Relaxed structures: Au2PbP2

Biaxial strain was applied to Au2PbP2 in the (010) plane. Positive strain is tensile. Indices refer to the conventional cell of the ordered crystal (Cmcm). The atoms and the rest of the lattice relaxed, so that the only stress is the imposed one.

Au2PbP2 (Cmcm), -1.5% biaxial strain in the (010) plane, relaxed in PBE:
{"group": "Cmcm", "cell": {"a": 3.267, "b": 11.623, "c": 11.161}, "sites": [["Au", "4a", 0, 0, 0], ["Au", "4c", 0, 0.2217, 0.25], ["P", "8f", 0, 0.2003, 0.0424], ["Pb", "4c", 0, 0.4735, 0.25]]}

Au2PbP2 (Cmcm), -0.75% biaxial strain in the (010) plane, relaxed in PBE:
{"group": "Cmcm", "cell": {"a": 3.292, "b": 11.577, "c": 11.246}, "sites": [["Au", "4a", 0, 0, 0], ["Au", "4c", 0, 0.2225, 0.25], ["P", "8f", 0, 0.2008, 0.043], ["Pb", "4c", 0, 0.4752, 0.25]]}

Au2PbP2 (Cmcm), +0.75% biaxial strain in the (010) plane, relaxed in PBE:
{"group": "Cmcm", "cell": {"a": 3.342, "b": 11.491, "c": 11.416}, "sites": [["Au", "4a", 0, 0, 0], ["Au", "4c", 0, 0.2239, 0.25], ["P", "8f", 0, 0.2016, 0.044], ["Pb", "4c", 0, 0.4784, 0.25]]}

Au2PbP2 (Cmcm), +1.5% biaxial strain in the (010) plane, relaxed in PBE:
{"group": "Cmcm", "cell": {"a": 3.367, "b": 11.449, "c": 11.5}, "sites": [["Au", "4a", 0, 0, 0], ["Au", "4c", 0, 0.2245, 0.25], ["P", "8f", 0, 0.202, 0.0445], ["Pb", "4c", 0, 0.4799, 0.25]]}

Au2PbP2 (Cmcm), +1.5% biaxial strain in the (010) plane, other dimensions held, relaxed in PBE:
{"group": "Cmcm", "cell": {"a": 3.367, "b": 11.533, "c": 11.5}, "sites": [["Au", "4a", 0, 0, 0], ["Au", "4c", 0, 0.2237, 0.25], ["P", "8f", 0, 0.2017, 0.0442], ["Pb", "4c", 0, 0.4785, 0.25]]}
